Relaxed structures: Au2Ag7

In Au2Ag7, one Ag atom in 21 (11-fold site) was replaced by Zn or Pt. All runs used one cell of 27 atoms, in which the atoms and the lattice relaxed.

Au2Ag7 (P-62m), relaxed in r2SCAN:
{"group": "P-62m", "cell": {"a": 8.031, "c": 2.822}, "sites": [["Ag", "1a", 0, 0, 0], ["Ag", "3f", 0, 0.3577, 0], ["Ag", "3g", 0, 0.6937, 0.5], ["Au", "2d", "1/3", "2/3", 0.5]]}

Au2Ag7 (P-62m), relaxed in PBEsol:
{"group": "P-62m", "cell": {"a": 7.916, "c": 2.801}, "sites": [["Ag", "1a", 0, 0, 0], ["Ag", "3f", 0, 0.6415, 0], ["Ag", "3g", 0, 0.3059, 0.5], ["Au", "2d", "1/3", "2/3", 0.5]]}

Au2Ag7 (P-62m), relaxed in HSE06:
{"group": "P-62m", "cell": {"a": 8.083, "c": 2.838}, "sites": [["Ag", "1a", 0, 0, 0], ["Ag", "3f", 0, 0.3586, 0], ["Ag", "3g", 0, 0.6931, 0.5], ["Au", "2d", "1/3", "2/3", 0.5]]}

Au2Ag7 (P-62m), relaxed in HSEsol:
{"group": "P-62m", "cell": {"a": 7.952, "c": 2.8}, "sites": [["Ag", "1a", 0, 0, 0], ["Ag", "3f", 0, 0.3585, 0], ["Ag", "3g", 0, 0.6935, 0.5], ["Au", "2d", "1/3", "2/3", 0.5]]}

Zn substituting for Ag (11-fold site) in Au2Ag7 (P-62m), 1 in 21, relaxed in r2SCAN:
{"group": "P-62m", "cell": {"a": 7.973, "c": 8.523}, "sites": [["Ag", "2e", 0, 0, 0.3305], ["Ag", "3f", 0, 0.3512, 0], ["Ag", "3g", 0, 0.6959, 0.5], ["Ag", "6i", 0, 0.3604, 0.3334], ["Ag", "6i", 0, 0.6989, 0.1641], ["Au", "2d", "1/3", "2/3", 0.5], ["Au", "4h", "1/3", "2/3", 0.1656], ["Zn", "1a", 0, 0, 0]]}

Zn substituting for Ag (11-fold site) in Au2Ag7 (P-62m), 1 in 21, relaxed in PBEsol:
{"group": "P-62m", "cell": {"a": 7.872, "c": 8.436}, "sites": [["Ag", "2e", 0, 0, 0.3307], ["Ag", "3f", 0, 0.3525, 0], ["Ag", "3g", 0, 0.6957, 0.5], ["Ag", "6i", 0, 0.3607, 0.3334], ["Ag", "6i", 0, 0.6989, 0.1643], ["Au", "2d", "1/3", "2/3", 0.5], ["Au", "4h", "1/3", "2/3", 0.1656], ["Zn", "1a", 0, 0, 0]]}

Zn substituting for Ag (11-fold site) in Au2Ag7 (P-62m), 1 in 21, relaxed in HSE06:
{"group": "P-62m", "cell": {"a": 8.026, "c": 8.572}, "sites": [["Ag", "2e", 0, 0, 0.3304], ["Ag", "3f", 0, 0.3531, 0], ["Ag", "3g", 0, 0.6953, 0.5], ["Ag", "6i", 0, 0.361, 0.3335], ["Ag", "6i", 0, 0.6978, 0.1643], ["Au", "2d", "1/3", "2/3", 0.5], ["Au", "4h", "1/3", "2/3", 0.1655], ["Zn", "1a", 0, 0, 0]]}

Pt substituting for Ag (11-fold site) in Au2Ag7 (P-62m), 1 in 21, relaxed in r2SCAN:
{"group": "P-62m", "cell": {"a": 8.024, "c": 8.44}, "sites": [["Ag", "2e", 0, 0, 0.3321], ["Ag", "3f", 0, 0.356, 0], ["Ag", "3g", 0, 0.6951, 0.5], ["Ag", "6i", 0, 0.3601, 0.3335], ["Ag", "6i", 0, 0.6955, 0.1653], ["Au", "2d", "1/3", "2/3", 0.5], ["Au", "4h", "1/3", "2/3", 0.1665], ["Pt", "1a", 0, 0, 0]]}

Pt substituting for Ag (11-fold site) in Au2Ag7 (P-62m), 1 in 21, relaxed in PBEsol:
{"group": "P-62m", "cell": {"a": 7.925, "c": 8.351}, "sites": [["Ag", "2e", 0, 0, 0.3323], ["Ag", "3f", 0, 0.3571, 0], ["Ag", "3g", 0, 0.6949, 0.5], ["Ag", "6i", 0, 0.3602, 0.3335], ["Ag", "6i", 0, 0.6954, 0.1655], ["Au", "2d", "1/3", "2/3", 0.5], ["Au", "4h", "1/3", "2/3", 0.1666], ["Pt", "1a", 0, 0, 0]]}

Pt substituting for Ag (11-fold site) in Au2Ag7 (P-62m), 1 in 21, relaxed in HSE06:
{"group": "P-62m", "cell": {"a": 8.065, "c": 8.496}, "sites": [["Ag", "2e", 0, 0, 0.3314], ["Ag", "3f", 0, 0.356, 0], ["Ag", "3g", 0, 0.6946, 0.5], ["Ag", "6i", 0, 0.3613, 0.3335], ["Ag", "6i", 0, 0.6956, 0.165], ["Au", "2d", "1/3", "2/3", 0.5], ["Au", "4h", "1/3", "2/3", 0.1666], ["Pt", "1a", 0, 0, 0]]}

Pt substituting for Ag (11-fold site) in Au2Ag7 (P-62m), 1 in 21, relaxed in HSEsol:
{"group": "P-62m", "cell": {"a": 7.947, "c": 8.369}, "sites": [["Ag", "2e", 0, 0, 0.332], ["Ag", "3f", 0, 0.3566, 0], ["Ag", "3g", 0, 0.6946, 0.5], ["Ag", "6i", 0, 0.3606, 0.3334], ["Ag", "6i", 0, 0.6954, 0.1653], ["Au", "2d", "1/3", "2/3", 0.5], ["Au", "4h", "1/3", "2/3", 0.1664], ["Pt", "1a", 0, 0, 0]]}
